Relaxed structures: HgZnS2

Biaxial strain was applied to HgZnS2 in the (001) plane. Positive strain is tensile. Indices refer to the conventional cell of the ordered crystal (Pna21). The atoms and the rest of the lattice relaxed, so that the only stress is the imposed one.

HgZnS2 (Pna21), relaxed in optB88-vdW (SIESTA):
{"group": "Pna2_1", "cell": {"a": 6.966, "b": 8.106, "c": 6.652}, "sites": [["Hg", "4a", 0.0892, 0.1256, 0.9972], ["S", "4a", 0.0666, 0.6107, 0.6465], ["S", "4a", 0.0967, 0.1383, 0.6091], ["Zn", "4a", 0.0779, 0.6256, 0.0033]]}

HgZnS2 (Pna21), -1% biaxial strain in the (001) plane, relaxed in HSE06 (our DFT code):
{"group": "Pna2_1", "cell": {"a": 6.845, "b": 7.938, "c": 6.606}, "sites": [["Hg", "4a", 0.0879, 0.1249, 0.9972], ["S", "4a", 0.0684, 0.6115, 0.6455], ["S", "4a", 0.0963, 0.1379, 0.612], ["Zn", "4a", 0.0784, 0.6256, 0.0014]]}

HgZnS2 (Pna21), -1% biaxial strain in the (001) plane, relaxed in PBEsol (our DFT code):
{"group": "Pna2_1", "cell": {"a": 6.763, "b": 7.857, "c": 6.546}, "sites": [["Hg", "4a", 0.0887, 0.1253, 0.9961], ["S", "4a", 0.067, 0.6106, 0.6476], ["S", "4a", 0.0969, 0.1386, 0.6109], ["Zn", "4a", 0.0781, 0.6256, 0.0016]]}

HgZnS2 (Pna21), -1% biaxial strain in the (001) plane, relaxed in r2SCAN (our DFT code):
{"group": "Pna2_1", "cell": {"a": 6.808, "b": 7.922, "c": 6.598}, "sites": [["Hg", "4a", 0.0886, 0.1255, 0.9956], ["S", "4a", 0.0664, 0.61, 0.6486], ["S", "4a", 0.0973, 0.1392, 0.6102], ["Zn", "4a", 0.0778, 0.6255, 0.0018]]}

HgZnS2 (Pna21), -1% biaxial strain in the (001) plane, relaxed in optB88-vdW (SIESTA):
{"group": "Pna2_1", "cell": {"a": 6.896, "b": 8.026, "c": 6.708}, "sites": [["Hg", "4a", 0.0894, 0.1265, 0.9946], ["S", "4a", 0.0665, 0.6104, 0.6489], ["S", "4a", 0.0966, 0.1379, 0.611], ["Zn", "4a", 0.0776, 0.6257, 0.0017]]}

HgZnS2 (Pna21), +1% biaxial strain in the (001) plane, relaxed in HSE06 (our DFT code):
{"group": "Pna2_1", "cell": {"a": 6.983, "b": 8.099, "c": 6.513}, "sites": [["Hg", "4a", 0.0872, 0.124, 0.003], ["S", "4a", 0.0687, 0.6114, 0.641], ["S", "4a", 0.0963, 0.1383, 0.6091], ["Zn", "4a", 0.0788, 0.6261, 0.0031]]}

HgZnS2 (Pna21), +1% biaxial strain in the (001) plane, relaxed in PBEsol (our DFT code):
{"group": "Pna2_1", "cell": {"a": 6.899, "b": 8.015, "c": 6.447}, "sites": [["Hg", "4a", 0.0878, 0.1239, 0.0025], ["S", "4a", 0.0672, 0.6105, 0.6426], ["S", "4a", 0.0971, 0.1392, 0.6078], ["Zn", "4a", 0.0786, 0.6262, 0.0033]]}

HgZnS2 (Pna21), +1% biaxial strain in the (001) plane, relaxed in r2SCAN (our DFT code):
{"group": "Pna2_1", "cell": {"a": 6.946, "b": 8.082, "c": 6.5}, "sites": [["Hg", "4a", 0.0871, 0.1236, 0.0026], ["S", "4a", 0.0666, 0.6099, 0.6433], ["S", "4a", 0.0978, 0.1402, 0.6073], ["Zn", "4a", 0.0782, 0.626, 0.003]]}

HgZnS2 (Pna21), +1% biaxial strain in the (001) plane, relaxed in optB88-vdW (SIESTA):
{"group": "Pna2_1", "cell": {"a": 7.035, "b": 8.188, "c": 6.594}, "sites": [["Hg", "4a", 0.0891, 0.1244, 0.0013], ["S", "4a", 0.0661, 0.6105, 0.6435], ["S", "4a", 0.0968, 0.1388, 0.6077], ["Zn", "4a", 0.0783, 0.6262, 0.0037]]}

HgZnS2 (Pna21), +2% biaxial strain in the (001) plane, relaxed in HSE06 (our DFT code):
{"group": "Pna2_1", "cell": {"a": 7.052, "b": 8.179, "c": 6.468}, "sites": [["Hg", "4a", 0.0871, 0.1237, 0.0055], ["S", "4a", 0.0688, 0.6115, 0.6391], ["S", "4a", 0.0963, 0.1383, 0.6076], ["Zn", "4a", 0.0789, 0.6262, 0.004]]}

HgZnS2 (Pna21), +2% biaxial strain in the (001) plane, relaxed in PBEsol (our DFT code):
{"group": "Pna2_1", "cell": {"a": 6.967, "b": 8.095, "c": 6.4}, "sites": [["Hg", "4a", 0.0877, 0.1236, 0.0052], ["S", "4a", 0.0673, 0.6105, 0.6405], ["S", "4a", 0.0971, 0.1393, 0.6062], ["Zn", "4a", 0.0788, 0.6264, 0.0043]]}

HgZnS2 (Pna21), +2% biaxial strain in the (001) plane, relaxed in r2SCAN (our DFT code):
{"group": "Pna2_1", "cell": {"a": 7.014, "b": 8.162, "c": 6.453}, "sites": [["Hg", "4a", 0.0868, 0.1231, 0.0055], ["S", "4a", 0.0668, 0.6098, 0.6411], ["S", "4a", 0.0979, 0.1404, 0.6058], ["Zn", "4a", 0.0783, 0.6262, 0.0038]]}

HgZnS2 (Pna21), +2% biaxial strain in the (001) plane, relaxed in r2SCAN+rVV10 (our DFT code):
{"group": "Pna2_1", "cell": {"a": 6.975, "b": 8.121, "c": 6.423}, "sites": [["Hg", "4a", 0.0864, 0.1228, 0.0056], ["S", "4a", 0.0666, 0.6099, 0.6409], ["S", "4a", 0.0979, 0.1406, 0.6059], ["Zn", "4a", 0.0785, 0.6262, 0.0038]]}

HgZnS2 (Pna21), +2% biaxial strain in the (001) plane, relaxed in optB88-vdW (SIESTA):
{"group": "Pna2_1", "cell": {"a": 7.105, "b": 8.269, "c": 6.541}, "sites": [["Hg", "4a", 0.0886, 0.1229, 0.0045], ["S", "4a", 0.0661, 0.611, 0.6409], ["S", "4a", 0.0973, 0.1393, 0.6063], ["Zn", "4a", 0.078, 0.626, 0.0044]]}

HgZnS2 (Pna21), +2% biaxial strain in the (001) plane, other dimensions held, relaxed in HSE06 (our DFT code):
{"group": "Pna2_1", "cell": {"a": 7.052, "b": 8.179, "c": 6.559}, "sites": [["Hg", "4a", 0.0875, 0.1242, 0.0033], ["S", "4a", 0.0689, 0.6115, 0.6407], ["S", "4a", 0.0962, 0.1381, 0.609], ["Zn", "4a", 0.0787, 0.6261, 0.0032]]}

HgZnS2 (Pna21), +2% biaxial strain in the (001) plane, other dimensions held, relaxed in PBEsol (our DFT code):
{"group": "Pna2_1", "cell": {"a": 6.967, "b": 8.095, "c": 6.496}, "sites": [["Hg", "4a", 0.0879, 0.1239, 0.0028], ["S", "4a", 0.0674, 0.6106, 0.6422], ["S", "4a", 0.0971, 0.1392, 0.6078], ["Zn", "4a", 0.0785, 0.6261, 0.0034]]}

HgZnS2 (Pna21), +2% biaxial strain in the (001) plane, other dimensions held, relaxed in r2SCAN (our DFT code):
{"group": "Pna2_1", "cell": {"a": 7.014, "b": 8.162, "c": 6.548}, "sites": [["Hg", "4a", 0.0874, 0.1237, 0.0029], ["S", "4a", 0.0668, 0.6099, 0.643], ["S", "4a", 0.0978, 0.1401, 0.6072], ["Zn", "4a", 0.0781, 0.626, 0.0031]]}

HgZnS2 (Pna21), +2% biaxial strain in the (001) plane, other dimensions held, relaxed in optB88-vdW (SIESTA):
{"group": "Pna2_1", "cell": {"a": 7.105, "b": 8.269, "c": 6.652}, "sites": [["Hg", "4a", 0.0894, 0.1236, 0.0016], ["S", "4a", 0.066, 0.6111, 0.643], ["S", "4a", 0.0966, 0.139, 0.608], ["Zn", "4a", 0.0784, 0.6257, 0.0036]]}
